Relaxed structures: Cd2Zn2Se3Te

Biaxial strain was applied to Cd2Zn2Se3Te in the (001) plane. Positive strain is tensile. Indices refer to the conventional cell of the ordered crystal (C2). On the tetragonal axes of the simpler crystal in which Se and Te aren't told apart, (001) is of the type {101}. The atoms and the rest of the lattice relaxed, so that the only stress is the imposed one.

Cd2Zn2Se3Te (C2), -1% biaxial strain in the (001) plane, relaxed in HSE06 (VASP):
{"group": "C2", "cell": {"a": 13.215, "b": 5.984, "c": 6.108, "beta": 116.37}, "sites": [["Cd", "4c", 0.129, 0.9977, 0.8705], ["Se", "2b", 0, 0.7379, 0.5], ["Se", "4c", 0.2497, 0.2628, 0.7243], ["Te", "2a", 0, 0.2891, 0], ["Zn", "4c", 0.13, 0.5206, 0.3922]]}

Cd2Zn2Se3Te (C2), -1% biaxial strain in the (001) plane, relaxed in PBEsol (VASP):
{"group": "C2", "cell": {"a": 13.068, "b": 5.925, "c": 6.054, "beta": 116.4}, "sites": [["Cd", "4c", 0.1291, 0.9975, 0.8703], ["Se", "2b", 0, 0.7367, 0.5], ["Se", "4c", 0.2498, 0.2632, 0.7233], ["Te", "2a", 0, 0.2903, 0], ["Zn", "4c", 0.13, 0.5204, 0.3921]]}

Cd2Zn2Se3Te (C2), -1% biaxial strain in the (001) plane, relaxed in r2SCAN (VASP):
{"group": "C2", "cell": {"a": 13.147, "b": 5.968, "c": 6.1, "beta": 116.4}, "sites": [["Cd", "4c", 0.1294, 0.9971, 0.8704], ["Se", "2b", 0, 0.736, 0.5], ["Se", "4c", 0.2497, 0.2635, 0.7219], ["Te", "2a", 0, 0.2905, 0], ["Zn", "4c", 0.1299, 0.5207, 0.3916]]}

Cd2Zn2Se3Te (C2), -0.5% biaxial strain in the (001) plane, relaxed in HSE06 (VASP):
{"group": "C2", "cell": {"a": 13.281, "b": 6.014, "c": 6.079, "beta": 116.42}, "sites": [["Cd", "4c", 0.1288, 0.9985, 0.8697], ["Se", "2b", 0, 0.737, 0.5], ["Se", "4c", 0.2499, 0.2626, 0.7245], ["Te", "2a", 0, 0.2882, 0], ["Zn", "4c", 0.1301, 0.5209, 0.3922]]}

Cd2Zn2Se3Te (C2), -0.5% biaxial strain in the (001) plane, relaxed in PBEsol (VASP):
{"group": "C2", "cell": {"a": 13.134, "b": 5.955, "c": 6.024, "beta": 116.44}, "sites": [["Cd", "4c", 0.129, 0.9984, 0.8698], ["Se", "2b", 0, 0.736, 0.5], ["Se", "4c", 0.2499, 0.2627, 0.7234], ["Te", "2a", 0, 0.2894, 0], ["Zn", "4c", 0.1301, 0.5208, 0.3922]]}

Cd2Zn2Se3Te (C2), -0.5% biaxial strain in the (001) plane, relaxed in r2SCAN (VASP):
{"group": "C2", "cell": {"a": 13.213, "b": 5.998, "c": 6.071, "beta": 116.44}, "sites": [["Cd", "4c", 0.1293, 0.9982, 0.8697], ["Se", "2b", 0, 0.7354, 0.5], ["Se", "4c", 0.2499, 0.2632, 0.7222], ["Te", "2a", 0, 0.2897, 0], ["Zn", "4c", 0.1299, 0.5207, 0.3919]]}

Cd2Zn2Se3Te (C2), +0.5% biaxial strain in the (001) plane, relaxed in HSE06 (VASP):
{"group": "C2", "cell": {"a": 13.415, "b": 6.074, "c": 6.021, "beta": 116.5}, "sites": [["Cd", "4c", 0.1287, 0, 0.8688], ["Se", "2b", 0, 0.7358, 0.5], ["Se", "4c", 0.25, 0.2619, 0.7246], ["Te", "2a", 0, 0.2864, 0], ["Zn", "4c", 0.1301, 0.5216, 0.3921]]}

Cd2Zn2Se3Te (C2), +0.5% biaxial strain in the (001) plane, relaxed in PBEsol (VASP):
{"group": "C2", "cell": {"a": 13.266, "b": 6.015, "c": 5.962, "beta": 116.52}, "sites": [["Cd", "4c", 0.1288, 0.9999, 0.8689], ["Se", "2b", 0, 0.7347, 0.5], ["Se", "4c", 0.25, 0.7619, 0.2766], ["Te", "2a", 0, 0.2877, 0], ["Zn", "4c", 0.1301, 0.5216, 0.3923]]}

Cd2Zn2Se3Te (C2), +0.5% biaxial strain in the (001) plane, relaxed in r2SCAN (VASP):
{"group": "C2", "cell": {"a": 13.346, "b": 6.058, "c": 6.01, "beta": 116.54}, "sites": [["Cd", "4c", 0.1289, 0.9997, 0.869], ["Se", "2b", 0, 0.7342, 0.5], ["Se", "4c", 0.2499, 0.762, 0.2776], ["Te", "2a", 0, 0.2883, 0], ["Zn", "4c", 0.1301, 0.5216, 0.3927]]}

Cd2Zn2Se3Te (C2), +1% biaxial strain in the (001) plane, relaxed in HSE06 (VASP):
{"group": "C2", "cell": {"a": 13.454, "b": 6.105, "c": 5.992, "beta": 116.3}, "sites": [["Cd", "4c", 0.1286, 0.9994, 0.3889], ["Se", "2b", 0, 0.2648, 0.5], ["Se", "4c", 0.25, 0.2384, 0.2245], ["Te", "2a", 0, 0.7144, 0], ["Zn", "4c", 0.1302, 0.4781, 0.8683]]}

Cd2Zn2Se3Te (C2), +1% biaxial strain in the (001) plane, relaxed in PBEsol (VASP):
{"group": "C2", "cell": {"a": 13.309, "b": 6.045, "c": 5.931, "beta": 116.34}, "sites": [["Cd", "4c", 0.1287, 0.9994, 0.3889], ["Se", "2b", 0, 0.2658, 0.5], ["Se", "4c", 0.2499, 0.2384, 0.2233], ["Te", "2a", 0, 0.7131, 0], ["Zn", "4c", 0.1302, 0.4781, 0.868]]}

Cd2Zn2Se3Te (C2), +1% biaxial strain in the (001) plane, relaxed in r2SCAN (VASP):
{"group": "C2", "cell": {"a": 13.396, "b": 6.088, "c": 5.979, "beta": 116.42}, "sites": [["Cd", "4c", 0.1287, 0.9996, 0.389], ["Se", "2b", 0, 0.2665, 0.5], ["Se", "4c", 0.2499, 0.2383, 0.2223], ["Te", "2a", 0, 0.7124, 0], ["Zn", "4c", 0.1303, 0.4781, 0.8677]]}

Cd2Zn2Se3Te (C2), +1% biaxial strain in the (001) plane, other dimensions held, relaxed in HSE06 (VASP):
{"group": "C2", "cell": {"a": 13.482, "b": 6.105, "c": 6.063, "beta": 116.7}, "sites": [["Cd", "4c", 0.1286, 0.0003, 0.8686], ["Se", "2b", 0, 0.7356, 0.5], ["Se", "4c", 0.25, 0.2618, 0.7248], ["Te", "2a", 0, 0.2859, 0], ["Zn", "4c", 0.1301, 0.5217, 0.3918]]}

Cd2Zn2Se3Te (C2), +1% biaxial strain in the (001) plane, other dimensions held, relaxed in PBEsol (VASP):
{"group": "C2", "cell": {"a": 13.332, "b": 6.045, "c": 6.005, "beta": 116.71}, "sites": [["Cd", "4c", 0.1287, 0.0002, 0.8688], ["Se", "2b", 0, 0.7346, 0.5], ["Se", "4c", 0.25, 0.7618, 0.2764], ["Te", "2a", 0, 0.2872, 0], ["Zn", "4c", 0.1301, 0.5217, 0.3921]]}

Cd2Zn2Se3Te (C2), +1% biaxial strain in the (001) plane, other dimensions held, relaxed in r2SCAN (VASP):
{"group": "C2", "cell": {"a": 13.412, "b": 6.088, "c": 6.053, "beta": 116.73}, "sites": [["Cd", "4c", 0.1289, 0, 0.8689], ["Se", "2b", 0, 0.734, 0.5], ["Se", "4c", 0.25, 0.7619, 0.2775], ["Te", "2a", 0, 0.2878, 0], ["Zn", "4c", 0.1301, 0.5218, 0.3923]]}
